Orthorhombic Ge2H6O2S from first principles

This crystal was modelled from C2H6O2S (Cmcm) by replacing C by Ge.

Method
Structure relaxed by HSE06+D3 in the program VASP. Also run on that structure: LAK (VASP) and MGGAC (VASP). Relaxed separately: r2SCAN+D3(BJ) (our DFT code).

Computing times, on virtual CPUs of a shared AMD EPYC server
Method | k-points | One run
HSE06+D3 (VASP) | 3×3×3 | not given
r2SCAN+D3(BJ) (our DFT code) | 3×3×3 | 28 s on 1 CPU
LAK (VASP) | 3×3×3 | not given
MGGAC (VASP) | 3×3×3 | not given
DD-r2SCANH (our DFT code) | 2×2×1 | 40 s on 1 CPU
HSE06+BSE (VASP) | 5×5×4 | not given
One run is the wall time to compute the 22-atom cell from scratch, at fixed geometry with those k-points, plus any analysis of its bands, orbitals and charges, which differs between methods. One run of DD-r2SCANH (our DFT code) leaves out the run for its permittivity. Semilocal runs correct the energies, forces and stresses of HSE06+D3 (VASP) for a coarse k-mesh, and a single run's time leaves them out. The time of a method with +BSE in its name includes its semilocal bands and screening, but not the run whose gap it borrows.

The formation energy's elemental references include the S8 molecule. HSE06+D3 (VASP): In tests on layered crystals, this functional mostly had a layer's own lattice within 1%, but put the layers 2 to 3% too far apart. MGGAC is a meta-GGA whose exchange comes from a model hole and depends on the kinetic energy density alone. The HSE06+D3 k-mesh is coarse, which can put its gap about 0.05 eV off.

Structure
Orthorhombic, Cmcm (No. 63), with a = 7.797 Å, b = 9.503 Å, c = 8.513 Å
H 8f (0, 0.190, 0.606), 16h (0.162, 0.374, 0.055)
Ge 8f (0, 0.287, 0.035)
O 8g (0.159, 0.058, 1/4)
S 4c (0, 0.138, 1/4)

Ge has 3 H at 1.51 to 1.52 Å.

Properties
Property | HSE06+D3 | r2SCAN+D3(BJ) | LAK | MGGAC
Band gap (eV) | 4.22 | 3.40 | 3.44 | 3.81
Formation energy (eV/atom) | n/a | −0.186 | n/a | n/a
Volume per atom (Å³) | 14.33 | 13.90 | n/a | n/a
Harmonic-mean electron mass (m_e) | 0.768 | 0.780 | 0.755 | 0.800
Harmonic-mean hole mass (m_e) | 1.54 | 1.44 | 1.46 | 1.70

In HSE06+D3 the gap is indirect; the valence edge is mainly O p and Ge p. In VASP, rVV10 gives a volume per atom of 13.37 Å³ (while in our DFT code it gives 13.66 Å³). The hybrid DD-r2SCANH in our DFT code disagrees on the band gap, giving 5.98 eV. The machine-learned potential SevenNet-0+D3(BJ) has no result, as it relaxes the crystal to another structure. Excitons were added by the Bethe-Salpeter equation (HSE06+BSE, in VASP), on PBEsol bands moved rigidly to the gap of HSE06+D3. In tests, such excitons' binding energies lay up to 35% above those of published calculations. The ions are held still. In a polar crystal their screening weakens the real binding, at times severalfold if it is well under 1 eV. The equation's k-mesh and limited bands can put its refractive index 5% off, or 10% near the absorption edge. HSE06's gap is often 1 to 3 eV too narrow in a wide-gap crystal, and about 1 eV in a thin film, which puts the excitons too low by as much, and an index up to 15% too high. In HSE06+BSE, the lowest direct exciton's binding energy is 1.17 eV, the lowest bright exciton's energy is 3.17 eV and the mean refractive index at 589 nm is 1.96. The binding energy counts from the smallest direct gap, and that exciton is bright.

Stability
At 0 K, rVV10 in our DFT code finds a vibration that is very soft or unstable.